MnNi2CoB2 (Cm)

This crystal was derived from MnFe2CoB2 (Cm; itself made from Fe2B by substitution) by replacing Fe by Ni.

Method
The geometry is from PBEsol (VASP, 520 eV cutoff) under symmetry constraints. Values from the machine-learned potential PET-OMat-S follow a separate relaxation.

Computing times, on virtual CPUs of a shared server
Method | k-points | One run
PBEsol (VASP) | 11×11×11 | 3.6 min on 8 CPUs
PET-OMat-S | n/a | under 1 s on 1 CPU
One run is the wall time to compute the 6-atom cell from scratch, at fixed geometry with those k-points, plus any analysis of its bands, orbitals and charges, which differs between methods.

The density of states is a broadened average over interpolated bands, and can be 20% or more from the value at the Fermi level itself. The formation energy's elemental references include antiferromagnetic fcc Mn. Bulk MnNi2CoB2 was computed with parallel spins. At its relaxed geometry under PBEsol, one antiparallel start ends within 15 meV per magnetic atom, so the true order is left open.

Structure
{"space_group": "Cm (No. 8)", "abc_angstrom": [6.921, 4.191, 4.971], "angles": [90, 134, 90], "sites": [["B", "4b", 0.0013, 0.2602, 0.9988], ["Mn", "2a", 0.667, 0, 0.5041], ["Ni", "2a", 0.3268, 0, 0.4914], ["Ni", "2a", 0.8389, 0, 0.1704], ["Co", "2a", 0.1646, 0, 0.8364]]}

Stability
At 0 K, PET-OMat-S finds no imaginary vibration in a supercell of 48 atoms.

Properties
Property | PBEsol | PET-OMat-S
Formation energy (eV/atom) | −0.298 | −0.255
Spin moment per atom (μB) | 0.52 | n/a
Volume per atom (Å³) | 8.64 | 8.96
Bulk modulus (GPa) | n/a | 218
Density of states at E_F (states/eV per atom) | 0.89 | n/a

It has no band gap in PBEsol, and the states at the Fermi level are mainly Ni d, Co d and Mn d.